Relaxed structures: MoS2

One point defect at a time was put into a sheet of MoS2: Mo-on-S antisite; Mo vacancy. The perfect cell has 36 atoms. Its lattice was held, and the atoms relaxed.

A neutral Mo-on-S antisite in a sheet of MoS2, 36-atom cell, spin-polarized, relaxed in r2SCAN (VASP):
36
Lattice="9.55 5.5137 0 -9.55 5.5137 0 0 0 16.1259" pbc="T T F"
S 0 1.838 6.39
S -7.92 4.578 6.484
S -4.746 4.578 6.531
S -1.587 4.636 6.484
S 1.587 4.636 6.484
S 4.746 4.578 6.531
S 7.92 4.578 6.484
S -6.333 7.327 6.484
S 6.333 7.327 6.484
S -3.183 7.352 6.55
S 0 7.386 6.531
S 3.183 7.352 6.55
Mo 0 0.035 7.961
Mo -1.561 2.739 7.961
Mo 1.561 2.739 7.961
Mo -4.758 2.749 8.087
Mo 4.758 2.749 8.087
Mo -6.357 5.508 8.056
Mo -3.168 5.503 8.087
Mo 0 5.525 8.056
Mo 3.168 5.503 8.087
Mo 6.357 5.508 8.056
Mo -1.59 8.289 8.087
Mo 1.59 8.289 8.087
S -3.079 1.821 9.603
S 3.079 1.821 9.603
S -1.525 4.513 9.603
S 1.525 4.513 9.603
S -4.769 4.591 9.628
S 4.769 4.591 9.628
S -7.996 4.693 9.603
S 7.996 4.693 9.603
S -3.183 7.352 9.641
S 0 7.359 9.628
S 3.183 7.352 9.641
Mo 0 1.838 9.915

A neutral Mo vacancy in a sheet of MoS2, 36-atom cell, relaxed in r2SCAN (VASP):
35
Lattice="9.55 5.5137 0 -9.55 5.5137 0 0 0 16.1259" pbc="T T F"
S -3.124 1.803 6.52
S 3.124 1.803 6.52
S 0 1.933 6.488
S -7.876 4.547 6.488
S 7.876 4.547 6.488
S -4.743 4.565 6.513
S -1.582 4.637 6.513
S 1.582 4.637 6.513
S 4.743 4.565 6.513
S -3.225 7.338 6.513
S 3.225 7.338 6.513
S 0 7.42 6.52
Mo -4.727 2.729 8.063
Mo 4.727 2.729 8.063
Mo -1.534 2.784 8.063
Mo 1.534 2.784 8.063
Mo -6.372 5.451 8.063
Mo -3.183 5.514 8.063
Mo 3.183 5.514 8.063
Mo 6.372 5.451 8.063
Mo 0 5.569 8.063
Mo -1.643 8.307 8.063
Mo 1.643 8.307 8.063
S -3.124 1.803 9.605
S 3.124 1.803 9.605
S 0 1.933 9.637
S -7.876 4.547 9.637
S 7.876 4.547 9.637
S -4.743 4.565 9.613
S -1.582 4.637 9.613
S 1.582 4.637 9.613
S 4.743 4.565 9.613
S -3.225 7.338 9.613
S 3.225 7.338 9.613
S 0 7.42 9.605
